Relaxed structures: BaZnGe

In BaZnGe, a fraction x of the Zn atoms was replaced by Mg. Every composition used one cell of 12 atoms with 4 of these sites, and the atoms and the lattice relaxed.

BaZnGe (Cmcm), relaxed in r2SCAN:
{"group": "Cmcm", "cell": {"a": 4.423, "b": 7.67, "c": 9.772}, "sites": [["Ba", "4a", 0, 0, 0], ["Ge", "4c", 0, 0.3337, 0.75], ["Zn", "4c", 0, 0.3337, 0.25]]}

BaZnGe (Cmcm), relaxed in PBEsol:
{"group": "Cmcm", "cell": {"a": 4.375, "b": 7.592, "c": 9.622}, "sites": [["Ba", "4a", 0, 0, 0], ["Ge", "4c", 0, 0.3338, 0.75], ["Zn", "4c", 0, 0.3337, 0.25]]}

Ba2MgZnGe2 (C2/m), relaxed in PBEsol:
{"group": "C2/m", "cell": {"a": 20.401, "b": 4.55, "c": 7.903, "beta": 112.7}, "sites": [["Ba", "2a", 0, 0, 0], ["Ba", "2d", 0, 0.5, 0.5], ["Ba", "4i", 0.2484, 0.5, 0.7632], ["Ge", "4i", 0.12, 0.5, 0.9463], ["Ge", "4i", 0.1301, 0, 0.4758], ["Mg", "4i", 0.1288, 0.5, 0.2984], ["Zn", "4i", 0.1231, 0, 0.7895]]}

Ba4Mg3ZnGe4 (Imm2), relaxed in PBEsol:
{"group": "Imm2", "cell": {"a": 4.647, "b": 18.566, "c": 8.043}, "sites": [["Ba", "4d", 0, 0.1244, 0.9909], ["Ba", "4d", 0, 0.3772, 0.0075], ["Ge", "2a", 0, 0, 0.3441], ["Ge", "2b", 0, 0.5, 0.326], ["Ge", "4d", 0, 0.2567, 0.6663], ["Mg", "2b", 0, 0.5, 0.67], ["Mg", "4d", 0, 0.2459, 0.3331], ["Zn", "2a", 0, 0, 0.6643]]}

BaMgGe (Cmcm), relaxed in r2SCAN:
{"group": "Cmcm", "cell": {"a": 4.722, "b": 8.176, "c": 9.611}, "sites": [["Ba", "4a", 0, 0, 0], ["Ge", "4c", 0, 0.3333, 0.75], ["Mg", "4c", 0, 0.3334, 0.25]]}

BaMgGe (Cmcm), relaxed in PBEsol:
{"group": "Cmcm", "cell": {"a": 4.731, "b": 8.184, "c": 9.16}, "sites": [["Ba", "4a", 0, 0, 0], ["Ge", "4c", 0, 0.3331, 0.75], ["Mg", "4c", 0, 0.3335, 0.25]]}
